Relaxed structures: FeIn2S4

In FeIn2S4, every Fe atom was replaced by Co, Ni or Cu. Each began in the structure of FeIn2S4, and the atoms and the lattice relaxed within its symmetry.

FeIn2S4 (I-4), spin-polarized, relaxed in PBEsol (GPAW):
{"group": "I-4", "cell": {"a": 5.445, "c": 11.002}, "sites": [["Fe", "2a", 0, 0, 0], ["In", "2b", 0, 0, 0.5], ["In", "2d", 0, 0.5, 0.75], ["S", "8g", 0.2145, 0.2529, 0.1267]]}

NiIn2S4 (I-4), spin-polarized, relaxed in PBEsol (GPAW):
{"group": "I-4", "cell": {"a": 5.31, "c": 11.099}, "sites": [["In", "2b", 0, 0, 0.5], ["In", "2d", 0, 0.5, 0.75], ["Ni", "2a", 0, 0, 0], ["S", "8g", 0.2038, 0.2517, 0.126]]}
